Computed properties of Ti2Ru4RhAl3 (P4mm)

This crystal was modelled from Ti2Ru4IrAl3 (P4mm; itself made from RuAl by substitution) by replacing Ir by Rh.

How was it computed?
PBEsol: plane-wave DFT (GPAW), gave the structure
PET-OMat-S: machine-learned potential, relaxed for itself

Computing times, on virtual CPUs of a shared server
Method | k-points | One run
PBEsol (GPAW) | 11×11×2 | 1.9 min on 8 CPUs
LAK (VASP) | 11×11×2 | not given
PET-OMat-S | n/a | under 1 s on 1 CPU
One run is the wall time to compute the 10-atom cell from scratch, at fixed geometry with those k-points, plus any analysis of its bands, orbitals and charges, which differs between methods.

The density of states is a broadened average over interpolated bands, and can be 20% or more from the value at the Fermi level itself. A review of the runs doubts the density of states, as the k-mesh, or the interpolation on it, may be too coarse.

Where are the atoms?
{"space_group": "P4mm (No. 99)", "abc_angstrom": [3.021, 3.021, 14.946], "angles": [90, 90, 90], "sites": [["Al", "1a", 0, 0, 0.1981], ["Al", "1a", 0, 0, 0.6054], ["Al", "1a", 0, 0, 0.7984], ["Ti", "1a", 0, 0, 0.9984], ["Ti", "1a", 0, 0, 0.3971], ["Ru", "1b", 0.5, 0.5, 0.1006], ["Ru", "1b", 0.5, 0.5, 0.3009], ["Ru", "1b", 0.5, 0.5, 0.7004], ["Ru", "1b", 0.5, 0.5, 0.8983], ["Rh", "1b", 0.5, 0.5, 0.5024]]}

What is known of its stability?
At 0 K, PET-OMat-S finds no imaginary vibration in a supercell of 40 atoms.

What does the calculation predict?
Property | PBEsol | PET-OMat-S
Formation energy (eV/atom) | −0.775 | −0.784
Volume per atom (Å³) | 13.64 | 14.02
Bulk modulus (GPa) | n/a | 197
Density of states at E_F (states/eV per atom) | 0.48 | n/a

It has no band gap in PBEsol, and the states at the Fermi level are mainly Ru d.